Computed properties of CrWF6 (R-3)

CrWF6 was built from CrMoF6 (P-1) by replacing Mo by W.

PBEsol: plane-wave DFT (VASP), gave the structure
PET-OMat-S: machine-learned potential, relaxed for itself
r2SCAN: meta-GGA DFT (GPAW), relaxed for itself

Computing times, on virtual CPUs of a shared AMD EPYC server
Method | k-points | One run
PBEsol (VASP) | 10×10×10 | not given
r2SCAN (GPAW) | 10×10×10 | 14 min on 8 CPUs
v2-sregTM (VASP) | 10×10×10 | not given
PET-OMat-S | n/a | under 1 s on 1 CPU
PBEsol+DMFT (w2dynamics) | 8×8×8 | not given
One run is the wall time to compute the 8-atom cell from scratch, at fixed geometry with those k-points, plus any analysis of its bands, orbitals and charges, which differs between methods. DMFT's k-points and times are for primitive cells, which can have fewer atoms, and one run covers its bands and all the iterations of its loop.

A machine-learned potential finds that this structure, once disturbed, distorts and gains at least 14 meV per atom. Relaxed with PBEsol (GPAW) in place of PBEsol (VASP), this cell has proportions that differ by 5%, so its geometry is uncertain. Spin-orbit coupling is left out of the properties listed below, though the crystal holds W. The density of states is a broadened average over interpolated bands, and can be 20% or more from the value at the Fermi level itself. The spins were started parallel, and another order may lie lower. A review of the runs doubts the spin moment per atom, band gap and density of states from PBEsol (VASP), r2SCAN (GPAW) and v2-sregTM (VASP), as a missing or small moment may come from starting with too little spin, or none.

Trigonal, R-3 (No. 148, hexagonal axes), with a = 5.263 Å, c = 13.606 Å
F 18f (0.0027, 0.3783, 0.2485)
Cr 3a (0, 0, 0)
W 3b (0, 0, 1/2)

Property | Method and value
Band gap (eV) | PBEsol gives 0.00, r2SCAN gives 0.37
Formation energy (eV/atom) | PBEsol gives −2.194
Spin moment per atom (μB) | PBEsol gives 0.40, r2SCAN gives 0.50
Volume per atom (Å³) | PBEsol gives 13.60, PET-OMat-S gives 15.40
Density of states at E_F (states/eV per atom) | PBEsol gives 0.98

It has no band gap in PBEsol, and the states at the Fermi level are mainly W d. In GPAW, PBEsol converged to another spin state. Dynamical mean-field theory (PBEsol+DMFT in w2dynamics; U = 5.7 eV and J = 0.7 eV on Cr d; a static U of 12 eV on F p) describes the paramagnet at 600 K. Such results depend on U and J, and some true Mott insulators stay metals. The paramagnet is a metal whose carriers scatter off the localised d electrons of Cr, so no mass enhancement is given. It has unscreened d moments of up to 3.9 μB.

At 0 K, PET-OMat-S finds it unstable, with imaginary vibration at the zone centre (down to 359i cm⁻¹).